Relaxed structures: Sn2Ge2SeS2Te

The S and Se atoms of Sn2Ge2SeS2Te were arranged in different patterns on the sites that they share. All patterns used one cell of 16 atoms with 6 of these sites, and the atoms and the lattice relaxed.

Sn2Ge2SeS2Te (Pm), Pm order with 67% unlike pairs, relaxed in PBEsol (GPAW):
{"group": "Pm", "cell": {"a": 4.525, "b": 3.95, "c": 10.88, "beta": 90.12}, "sites": [["Ge", "1a", 0.3946, 0, 0.6112], ["Ge", "1b", 0.6819, 0.5, 0.4081], ["S", "1a", 0.0028, 0, 0.3644], ["S", "1a", 0.4837, 0, 0.8314], ["Se", "1b", 0.023, 0.5, 0.6305], ["Sn", "1a", 0.0452, 0, 0.125], ["Sn", "1b", 0.8593, 0.5, 0.8781], ["Te", "1b", 0.5094, 0.5, 0.1513]]}

Sn2Ge2SeS2Te (Pm), Pm order with 44% unlike pairs, relaxed in PBEsol (GPAW):
{"group": "Pm", "cell": {"a": 4.585, "b": 3.953, "c": 10.639, "beta": 90.7}, "sites": [["Ge", "1a", 0.3437, 0, 0.414], ["Ge", "1b", 0.6923, 0.5, 0.5732], ["S", "1a", 0.9974, 0, 0.6272], ["S", "1b", 0.0266, 0.5, 0.372], ["Se", "1a", 0.4737, 0, 0.1716], ["Sn", "1a", 0.0726, 0, 0.8769], ["Sn", "1b", 0.872, 0.5, 0.1274], ["Te", "1b", 0.5218, 0.5, 0.8376]]}

Sn2Ge2SeS2Te (Pm), Pm order with 22% unlike pairs, relaxed in PBEsol (GPAW):
{"group": "Pm", "cell": {"a": 4.489, "b": 3.954, "c": 10.844, "beta": 90.15}, "sites": [["Ge", "1a", 0.364, 0, 0.3894], ["Ge", "1b", 0.6594, 0.5, 0.5849], ["S", "1a", 0.4852, 0, 0.1677], ["S", "1b", 0.0254, 0.5, 0.3644], ["Se", "1a", 0.0153, 0, 0.6317], ["Sn", "1a", 0.0614, 0, 0.8892], ["Sn", "1b", 0.8684, 0.5, 0.1312], ["Te", "1b", 0.5209, 0.5, 0.8415]]}
